Relaxed structures: GaBP2

Biaxial strain was applied to GaBP2 in the (0001) plane. Positive strain is tensile. Indices refer to the conventional cell of the ordered crystal (R3m). On the cubic axes of the simpler crystal in which B and Ga aren't told apart, (0001) is of the type {111}. The atoms and the rest of the lattice relaxed, so that the only stress is the imposed one.

GaBP2 (R3m), relaxed in r2SCAN (VASP):
{"group": "R3m", "cell": {"a": 3.528, "c": 17.609}, "sites": [["B", "3a", 0, 0, 0.9981], ["Ga", "3a", 0, 0, 0.499], ["P", "3a", 0, 0, 0.3662], ["P", "3a", 0, 0, 0.8867]]}

GaBP2 (R3m), relaxed in optPBE-vdW (VASP):
{"group": "R3m", "cell": {"a": 3.563, "c": 17.785}, "sites": [["B", "3a", 0, 0, 0.0021], ["Ga", "3a", 0, 0, 0.5009], ["P", "3a", 0, 0, 0.113], ["P", "3a", 0, 0, 0.634]]}

GaBP2 (R3m), relaxed in LDA (GPAW):
{"group": "R3m", "cell": {"a": 3.5, "c": 17.589}, "sites": [["B", "3a", 0, 0, 0.9984], ["Ga", "3a", 0, 0, 0.4982], ["P", "3a", 0, 0, 0.3654], ["P", "3a", 0, 0, 0.888]]}

GaBP2 (R3m), +1% biaxial strain in the (0001) plane, relaxed in r2SCAN (VASP):
{"group": "R3m", "cell": {"a": 3.563, "c": 17.552}, "sites": [["B", "3a", 0, 0, 0.998], ["Ga", "3a", 0, 0, 0.4995], ["P", "3a", 0, 0, 0.3662], ["P", "3a", 0, 0, 0.8863]]}

GaBP2 (R3m), +1% biaxial strain in the (0001) plane, relaxed in PBEsol (VASP):
{"group": "R3m", "cell": {"a": 3.544, "c": 17.52}, "sites": [["B", "3a", 0, 0, 0.9984], ["Ga", "3a", 0, 0, 0.4991], ["P", "3a", 0, 0, 0.3658], ["P", "3a", 0, 0, 0.8867]]}

GaBP2 (R3m), +1% biaxial strain in the (0001) plane, relaxed in optPBE-vdW (VASP):
{"group": "R3m", "cell": {"a": 3.598, "c": 17.729}, "sites": [["B", "3a", 0, 0, 0.9978], ["Ga", "3a", 0, 0, 0.4996], ["P", "3a", 0, 0, 0.366], ["P", "3a", 0, 0, 0.8866]]}

GaBP2 (R3m), +1% biaxial strain in the (0001) plane, relaxed in LDA (GPAW):
{"group": "R3m", "cell": {"a": 3.535, "c": 17.521}, "sites": [["B", "3a", 0, 0, 0.0016], ["Ga", "3a", 0, 0, 0.5013], ["P", "3a", 0, 0, 0.1125], ["P", "3a", 0, 0, 0.6347]]}

GaBP2 (R3m), +2% biaxial strain in the (0001) plane, relaxed in r2SCAN (VASP):
{"group": "R3m", "cell": {"a": 3.598, "c": 17.497}, "sites": [["B", "3a", 0, 0, 0.0021], ["Ga", "3a", 0, 0, 0.5], ["P", "3a", 0, 0, 0.1141], ["P", "3a", 0, 0, 0.6338]]}

GaBP2 (R3m), +2% biaxial strain in the (0001) plane, relaxed in PBEsol (VASP):
{"group": "R3m", "cell": {"a": 3.579, "c": 17.46}, "sites": [["B", "3a", 0, 0, 0.9983], ["Ga", "3a", 0, 0, 0.4996], ["P", "3a", 0, 0, 0.3658], ["P", "3a", 0, 0, 0.8863]]}

GaBP2 (R3m), +2% biaxial strain in the (0001) plane, relaxed in optPBE-vdW (VASP):
{"group": "R3m", "cell": {"a": 3.634, "c": 17.673}, "sites": [["B", "3a", 0, 0, 0.9977], ["Ga", "3a", 0, 0, 0.5001], ["P", "3a", 0, 0, 0.366], ["P", "3a", 0, 0, 0.8862]]}

GaBP2 (R3m), +2% biaxial strain in the (0001) plane, relaxed in LDA (GPAW):
{"group": "R3m", "cell": {"a": 3.57, "c": 17.455}, "sites": [["B", "3a", 0, 0, 0.0017], ["Ga", "3a", 0, 0, 0.5007], ["P", "3a", 0, 0, 0.1129], ["P", "3a", 0, 0, 0.6347]]}

GaBP2 (R3m), +3% biaxial strain in the (0001) plane, relaxed in r2SCAN (VASP):
{"group": "R3m", "cell": {"a": 3.634, "c": 17.442}, "sites": [["B", "3a", 0, 0, 0.9978], ["Ga", "3a", 0, 0, 0.5005], ["P", "3a", 0, 0, 0.3662], ["P", "3a", 0, 0, 0.8855]]}

GaBP2 (R3m), +3% biaxial strain in the (0001) plane, relaxed in PBEsol (VASP):
{"group": "R3m", "cell": {"a": 3.614, "c": 17.401}, "sites": [["B", "3a", 0, 0, 0.9983], ["Ga", "3a", 0, 0, 0.5001], ["P", "3a", 0, 0, 0.3658], ["P", "3a", 0, 0, 0.8859]]}

GaBP2 (R3m), +3% biaxial strain in the (0001) plane, relaxed in optPBE-vdW (VASP):
{"group": "R3m", "cell": {"a": 3.67, "c": 17.62}, "sites": [["B", "3a", 0, 0, 0.9976], ["Ga", "3a", 0, 0, 0.5005], ["P", "3a", 0, 0, 0.366], ["P", "3a", 0, 0, 0.8859]]}

GaBP2 (R3m), +3% biaxial strain in the (0001) plane, relaxed in LDA (GPAW):
{"group": "R3m", "cell": {"a": 3.605, "c": 17.39}, "sites": [["B", "3a", 0, 0, 0.9983], ["Ga", "3a", 0, 0, 0.4998], ["P", "3a", 0, 0, 0.3653], ["P", "3a", 0, 0, 0.8866]]}

GaBP2 (R3m), +3% biaxial strain in the (0001) plane, other dimensions held, relaxed in r2SCAN (VASP):
{"group": "R3m", "cell": {"a": 3.634, "c": 17.611}, "sites": [["B", "3a", 0, 0, 0.9976], ["Ga", "3a", 0, 0, 0.5003], ["P", "3a", 0, 0, 0.3663], ["P", "3a", 0, 0, 0.8858]]}

GaBP2 (R3m), +3% biaxial strain in the (0001) plane, other dimensions held, relaxed in PBEsol (VASP):
{"group": "R3m", "cell": {"a": 3.614, "c": 17.582}, "sites": [["B", "3a", 0, 0, 0.998], ["Ga", "3a", 0, 0, 0.5], ["P", "3a", 0, 0, 0.3659], ["P", "3a", 0, 0, 0.8861]]}

GaBP2 (R3m), +3% biaxial strain in the (0001) plane, other dimensions held, relaxed in optPBE-vdW (VASP):
{"group": "R3m", "cell": {"a": 3.67, "c": 17.786}, "sites": [["B", "3a", 0, 0, 0.9974], ["Ga", "3a", 0, 0, 0.5004], ["P", "3a", 0, 0, 0.366], ["P", "3a", 0, 0, 0.8861]]}

GaBP2 (R3m), +3% biaxial strain in the (0001) plane, other dimensions held, relaxed in LDA (GPAW):
{"group": "R3m", "cell": {"a": 3.605, "c": 17.587}, "sites": [["B", "3a", 0, 0, 0.998], ["Ga", "3a", 0, 0, 0.4997], ["P", "3a", 0, 0, 0.3654], ["P", "3a", 0, 0, 0.8869]]}
